Tetragonal W8SiGe3 from first principles

W8SiGe3 was built from Mo2Si (I4/mcm) by replacing 75% of the Si by Ge in an ordered pattern, then replacing Mo by W.

How was it computed?
We optimised the atoms and lattice with plane-wave r2SCAN in our DFT code, keeping the symmetry. For comparison we relaxed it with the hybrid HSE06 (our DFT code), PBEsol (our DFT code) and the machine-learned potential MACE-MPA-0.

Computing times, on virtual CPUs of a shared AMD EPYC server
Method | k-points | One run
r2SCAN (our DFT code) | 6×5×5 | 61 s on 1 CPU
r2SCAN (GPAW) | 6×5×5 | not given
PBEsol (our DFT code) | 6×5×5 | 34 s on 1 CPU
r2SCAN+SOC (our DFT code) | 6×5×5 | 81 s on 2 CPUs
TM (VASP) | 6×5×5 | not given
HSE06 (our DFT code) | 6×5×5 | 57 s on 6 CPUs
MACE-MPA-0 | n/a | under 1 s on 1 CPU
One run is the wall time to compute the 12-atom cell from scratch, at fixed geometry with those k-points, plus any analysis of its bands, orbitals and charges, which differs between methods.

HSE06 tends to make a metal's bands too wide and its moments too large, so a GGA is often nearer to measurement. The density of states is a broadened average over interpolated bands, and can be 20% or more from the value at the Fermi level itself.

Where are the atoms?
data_W8SiGe3
_symmetry_space_group_name_H-M 'P422'
_symmetry_Int_Tables_number 89
_cell_length_a 6.024
_cell_length_b 6.024
_cell_length_c 4.974
_cell_angle_alpha 90
_cell_angle_beta 90
_cell_angle_gamma 90
loop_
_atom_site_label
_atom_site_fract_x
_atom_site_fract_y
_atom_site_fract_z
Ge1 0 0 0.5
Ge2 0.5 0.5 0
Si1 0 0 0
Ge3 0.5 0.5 0.5
W1 0.3428 0.1513 0.2464

What does the calculation predict?
Property | r2SCAN | HSE06 | PBEsol | MACE-MPA-0
Formation energy (eV/atom) | 0.227 | 0.236 | 0.151 | 0.155
Volume per atom (Å³) | 15.04 | 14.95 | 14.91 | 14.72
Bulk modulus (GPa) | n/a | 283 | 274 | 338
Density of states within 0.4 eV of E_F (states/eV per atom) | 0.61 | 0.52 | 0.65 | n/a
Shear modulus (GPa) | n/a | 95 | 96 | 99
Debye temperature from elasticity (K) | n/a | 331 | 334 | 339
Highest phonon at Γ (cm⁻¹) | 441 | 442 | 445 | 287

It has no band gap in r2SCAN, and the states at the Fermi level are mainly W d. It has none in HSE06 either.

What is known of its stability?
At 0 K, r2SCAN finds no imaginary vibration at the zone centre. In r2SCAN it is unstable against its elements.